Relaxed structures: ZrS2

In ZrS2, every Zr atom was replaced by Sn or Hf. Each began in the structure of ZrS2, and the atoms and the lattice relaxed within its symmetry.

ZrS2 (R-3m), relaxed in vdW-DF-cx (VASP):
{"group": "R-3m", "cell": {"a": 3.64, "c": 17.852}, "sites": [["S", "6c", 0, 0, 0.2516], ["Zr", "3a", 0, 0, 0]]}

ZrS2 (R-3m), relaxed in optB88-vdW (CP2K):
{"group": "R-3m", "cell": {"a": 3.667, "c": 17.819}, "sites": [["S", "6c", 0, 0, 0.2518], ["Zr", "3a", 0, 0, 0]]}

SnS2 (R-3m), relaxed in rVV10 (our DFT code):
{"group": "R-3m", "cell": {"a": 3.739, "c": 17.825}, "sites": [["S", "6c", 0, 0, 0.2499], ["Sn", "3a", 0, 0, 0]]}

SnS2 (R-3m), relaxed in optB88-vdW (CP2K):
{"group": "R-3m", "cell": {"a": 3.747, "c": 17.853}, "sites": [["S", "6c", 0, 0, 0.2501], ["Sn", "3a", 0, 0, 0]]}

HfS2 (R-3m), relaxed in vdW-DF-cx (VASP):
{"group": "R-3m", "cell": {"a": 3.599, "c": 17.894}, "sites": [["Hf", "3a", 0, 0, 0], ["S", "6c", 0, 0, 0.2521]]}

SnS2 (R-3m), held on the lattice of ZrS2, relaxed in r2SCAN+rVV10 (our DFT code):
{"group": "R-3m", "cell": {"a": 3.679, "c": 17.971}, "sites": [["S", "6c", 0, 0, 0.2523], ["Sn", "3a", 0, 0, 0]]}

SnS2 (R-3m), held on the lattice of ZrS2, relaxed in rVV10 (our DFT code):
{"group": "R-3m", "cell": {"a": 3.708, "c": 17.861}, "sites": [["S", "6c", 0, 0, 0.2495], ["Sn", "3a", 0, 0, 0]]}

SnS2 (R-3m), held on the lattice of ZrS2, relaxed in optB88-vdW (CP2K):
{"group": "R-3m", "cell": {"a": 3.667, "c": 17.819}, "sites": [["S", "6c", 0, 0, 0.2488], ["Sn", "3a", 0, 0, 0]]}
